MoTa3Co7Cu (P3m1)

This crystal was modelled from TiTa3Co7Cu (P3m1; itself made from TaCo2 by substitution) by replacing Ti by Mo.

How was it computed?
Structure relaxed by PBEsol in the program VASP. Also run on that structure: r2SCAN (GPAW). Relaxed separately: the machine-learned potential PET-OMat-S.

Computing times, on virtual CPUs of a shared Intel Xeon server
Method | k-points | One run
PBEsol (VASP) | 8×8×4 | not given
r2SCAN (GPAW) | 8×8×4 | 15 min on 8 CPUs
PET-OMat-S | n/a | under 1 s on 1 CPU
PBEsol+DMFT (w2dynamics) | 8×8×4 | not given
One run is the wall time to compute the 12-atom cell from scratch, at fixed geometry with those k-points, plus any analysis of its bands, orbitals and charges, which differs between methods. DMFT's k-points and times are for primitive cells, which can have fewer atoms, and one run covers its bands and all the iterations of its loop.

The density of states is a broadened average over interpolated bands, and can be 20% or more from the value at the Fermi level itself. Bulk MoTa3Co7Cu was computed with parallel spins. At its relaxed geometry under PBEsol, one antiparallel start ends within 15 meV per magnetic atom, so the true order is left open. The k-mesh alone can make changes of about 3% in the density of states, so its trend here is hardly resolved.

Where are the atoms?
The crystal is trigonal (P3m1). Its primitive cell in POSCAR format:
MoTa3Co7Cu
1.0
4.7168 0 0
-2.3584 4.0849 0
0 0 7.58
Mo Co Cu Ta
1 7 1 3
Direct
0.3333 0.6667 0.4395
0.1698 0.3397 0.7532
0.1698 0.8302 0.7532
0.8311 0.6621 0.2456
0.3379 0.1689 0.2456
0.6603 0.8302 0.7532
0.8311 0.1689 0.2456
0 0 0.9985
0 0 0.4999
0.6667 0.3333 0.5566
0.6667 0.3333 0.9377
0.3333 0.6667 0.0715

What does the calculation predict?
Property | Method and value
Formation energy (eV/atom) | PBEsol gives −0.147, PET-OMat-S gives −0.116
Spin moment per atom (μB) | PBEsol gives 0.25, r2SCAN gives 0.86
Volume per atom (Å³) | PBEsol gives 12.17, PET-OMat-S gives 12.62
Bulk modulus (GPa) | PET-OMat-S gives 210
Density of states within 0.4 eV of E_F (states/eV per atom) | PBEsol gives 1.39, r2SCAN gives 1.01

It has no band gap in PBEsol, and the states at the Fermi level are mainly Co d. Dynamical mean-field theory (PBEsol+DMFT in w2dynamics; U = 7.3 eV and J = 0.88 eV on Co d; U = 9.4 eV and J = 0.98 eV on Cu d; U = 3.2 eV and J = 0.53 eV on Mo d) describes the paramagnet at 600 K. Such results depend on U and J. The paramagnet is a Fermi liquid. It has a mass enhancement of 1.4 and no large unscreened d moment.

What is known of its stability?
At 0 K, PET-OMat-S finds a vibration that is very soft or unstable.